Orthorhombic Mg4SSe2Te from first principles

This crystal was derived from Zn4SSe2Te (Pmm2; itself made from ZnSe by substitution) by replacing Zn by Mg.

Structure relaxed by PBEsol in the program VASP. Also run on that structure: the hybrid PBE0@PBE (GPAW) and mBJ (VASP). Relaxed separately: the machine-learned potential PET-OMAD-S+D3(BJ).

Computing times, on virtual CPUs of a shared server
Method | k-points | One run
PBEsol (VASP) | 6×6×2 | not given
mBJ (VASP) | 6×6×2 | not given
PBE0@PBE (GPAW) | 4×4×1 | 2.1 min on 2 CPUs
PET-OMAD-S+D3(BJ) | n/a | under 1 s on 1 CPU
One run is the wall time to compute the 8-atom cell from scratch, at fixed geometry with those k-points, plus any analysis of its bands, orbitals and charges, which differs between methods.

Spin-orbit coupling is left out of the properties listed below, though the crystal holds Te. The formation energy's elemental references include the S8 molecule.

Orthorhombic, Pmm2 (No. 25), with a = 4.254 Å, b = 4.256 Å, c = 11.846 Å
S 1c (1/2, 0, 0.6124)
Mg 1a (0, 0, 0.0135), 1d (1/2, 1/2, 0.2605), 1a (0, 0, 0.5046), 1d (1/2, 1/2, 0.7213)
Se 1c (1/2, 0, 0.1374), 1b (0, 1/2, 0.3829)
Te 1b (0, 1/2, 0.8674)

Band gap (eV): PBEsol gives 1.72, PBE0@PBE gives 3.31, mBJ gives 2.98
Formation energy (eV/atom): PBEsol gives −1.144, PET-OMAD-S+D3(BJ) gives −1.132
Volume per atom (Å³): PBEsol gives 26.80, PET-OMAD-S+D3(BJ) gives 25.88
Bulk modulus (GPa): PET-OMAD-S+D3(BJ) gives 48
Harmonic-mean electron mass (m_e): PBEsol gives 0.214

In PBEsol the gap is indirect; the valence edge is mainly Te p; the conduction edge is mainly Mg s and Se s.

At 0 K, PET-OMAD-S+D3(BJ) finds no imaginary vibration in a supercell of 32 atoms.